Crystal record: GeBi2SeTe3 (Imm2)

GeBi2SeTe3 was modelled from GeSb2SeTe3 (Imm2; itself made from GeSb2Te4 by substitution) by replacing Sb by Bi.

Our DFT code relaxed the cell in PBE, with our DFT code's soft PAW datasets, plane waves to 420 eV, Gaussian smearing of 0.02 eV. That geometry also served for the hybrid HSE06 (VASP) and SCAN (GPAW). A copy was also relaxed with the machine-learned potential PET-OMat-S.

Computing times, on virtual CPUs of a shared Intel Xeon (Granite Rapids) server
Method | k-points | One run
PBE (our DFT code) | 5×5×5 | 2.2 min on 1 CPU
SCAN (GPAW) | 5×5×5 | not given
HSE06 (VASP) | 3×3×3 | not given
PET-OMat-S | n/a | under 1 s on 1 CPU
One run is the wall time to compute the 7-atom cell from scratch, at fixed geometry with those k-points, plus any analysis of its bands, orbitals and charges, which differs between methods.

A machine-learned potential finds that this structure, once disturbed, distorts and gains at least 24 meV per atom. Spin-orbit coupling is left out of the properties listed below, though the crystal holds Bi and Te.

{"space_group": "Imm2 (No. 44)", "abc_angstrom": [6.066, 6.239, 12.832], "angles": [90, 90, 90], "sites": [["Ge", "2a", 0, 0, 0.0302], ["Se", "2a", 0, 0, 0.2219], ["Bi", "2a", 0, 0, 0.5253], ["Bi", "2b", 0.5, 0, 0.245], ["Te", "2b", 0, 0.5, 0.4913], ["Te", "2a", 0, 0, 0.7509], ["Te", "2b", 0.5, 0, 0.4854]]}

Ge has 1 Se at 2.46 and 4 Te at 3.07 to 3.17 Å.

Band gap (eV): HSE06 gives 0.20, SCAN gives 0.00
Formation energy (eV/atom): PBE gives −0.119, PET-OMat-S gives −0.114
Volume per atom (Å³): PBE gives 34.69, PET-OMat-S gives 35.33
Highest TO phonon at Γ (cm⁻¹): PBE gives 207, PET-OMat-S gives 222

Local-orbital PBEsol in the program SIESTA disagrees on the volume per atom, giving 31.64 Å³. PBEsol in the program VASP disagrees on the volume per atom, giving 31.68 Å³.

At 0 K, PBE finds it unstable, with imaginary vibration at the zone centre (down to 66i cm⁻¹).